Relaxed structures: SiO2

In SiO2, one Si atom in 8 (site 2 of 4) was replaced by B, Ge or Ag. All runs used one cell of 24 atoms, in which the atoms and the lattice relaxed.

SiO2 (P1), relaxed in PBE (GPAW):
24
Lattice="3.116 -3.5184 -6.093 -3.4358 3.4645 -6.0697 3.4059 7.0119 0.014" pbc="T T T"
Si 2.221 6.455 -10.593
O 3.477 5.946 -9.667
Si -1.39 2.232 -9.185
O 2.232 2.796 -8.482
O 0.294 4.603 -8.132
O 5.273 4.618 -8.136
O -0.255 1.981 -8.013
Si 0.877 3.127 -7.646
O 1.21 3.157 -6.055
O 6.189 3.172 -6.06
O -0.576 1.918 -4.533
O 4.403 1.933 -4.537
Si 0.678 2.976 -4.519
O 2.619 -0.068 -4.151
O 1.046 6.929 -4.132
O 0.147 4.402 -3.922
O 5.126 4.417 -3.927
Si 3.171 1.394 -3.601
O 1.933 2.467 -3.592
Si 1.598 8.392 -3.582
Si 0.473 5.765 -3.097
O 0.689 -0.683 -2.408
O 1.608 5.514 -1.925
Si 2.74 6.66 -1.558

B substituting for Si (site 2 of 4) in SiO2 (P1), 1 in 8, spin-polarized, relaxed in PBE (GPAW):
24
Lattice="2.9658 -3.5396 -5.8044 -3.4131 3.3478 -5.7748 3.3708 6.9682 0.1295" pbc="T T T"
Si 2.246 6.273 -9.989
Si -1.389 2.142 -8.895
O 3.325 5.718 -8.88
O 1.982 2.713 -8.123
O -0.45 1.96 -7.552
O 0.1 4.565 -7.543
Si 0.708 3.067 -7.14
O -0.13 9.485 -5.677
O 1.151 3.042 -5.58
O 2.159 -2.435 -4.168
O -0.53 2.036 -4.192
B 0.597 2.992 -4.229
O 4.171 2.255 -4.114
O 2.476 0.145 -3.955
O 0.1 4.333 -3.875
O 1.117 6.839 -3.856
Si 2.94 1.579 -3.282
O 1.631 2.574 -3.263
Si 1.667 8.266 -3.191
Si 0.401 5.642 -2.941
O 3.845 5.855 -2.507
O 1.414 5.308 -1.68
O 2.254 7.86 -1.7
Si 2.711 6.287 -1.419

Ge substituting for Si (site 2 of 4) in SiO2 (P1), 1 in 8, relaxed in PBE (GPAW):
24
Lattice="3.1951 -3.5447 -6.132 -3.4183 3.5128 -6.0678 3.3921 7.0442 -0.0256" pbc="T T T"
Si 2.289 6.528 -10.666
O 3.58 5.958 -9.822
Si -1.31 2.292 -9.154
O 2.294 2.895 -8.586
O 0.413 4.688 -8.074
O -0.17 2.072 -7.979
Si 0.997 3.193 -7.657
O 6.139 3.176 -6.168
O 1.479 3.175 -6.098
O -0.589 1.777 -4.705
O 4.418 2.001 -4.507
Ge 0.709 2.965 -4.524
O 0.981 6.932 -4.251
O 2.629 0.007 -4.077
O -0.056 4.451 -3.958
O 5.278 4.469 -3.985
Si 1.58 8.381 -3.723
Si 3.228 1.452 -3.522
O 1.998 2.538 -3.391
Si 0.408 5.808 -3.177
O 0.713 -0.789 -2.365
O 2.185 8.13 -2.198
O 1.574 5.527 -2.044
Si 2.713 6.655 -1.644

Ag substituting for Si (site 2 of 4) in SiO2 (P1), 1 in 8, spin-polarized, relaxed in PBE (GPAW):
24
Lattice="3.3272 -3.7147 -6.4374 -3.5264 2.8571 -5.8768 3.497 6.5372 0.4447" pbc="T T T"
Si 2.385 5.456 -10.399
O 3.667 4.872 -9.552
Si -1.409 1.49 -9.011
O 2.394 2.055 -8.434
O -0.128 1.155 -8.029
O 0.465 3.749 -7.795
Si 1.04 2.209 -7.53
O 6.35 2.727 -6.097
O 1.63 1.948 -6.025
O -0.978 1.693 -5.084
O 4.635 1.567 -4.434
Ag 0.737 2.397 -4.338
O 2.426 0.07 -3.902
O 5.468 4.026 -3.85
O 0.992 6.073 -3.788
Si 3.379 1.332 -3.402
O 2.452 2.7 -3.36
Si 1.599 7.581 -3.431
O -0.159 3.634 -3.108
Si 0.425 5.071 -2.584
O -0.94 0.851 -2.535
O 4.245 5.303 -1.794
O 1.596 4.984 -1.426
Si 2.874 6.007 -1.229
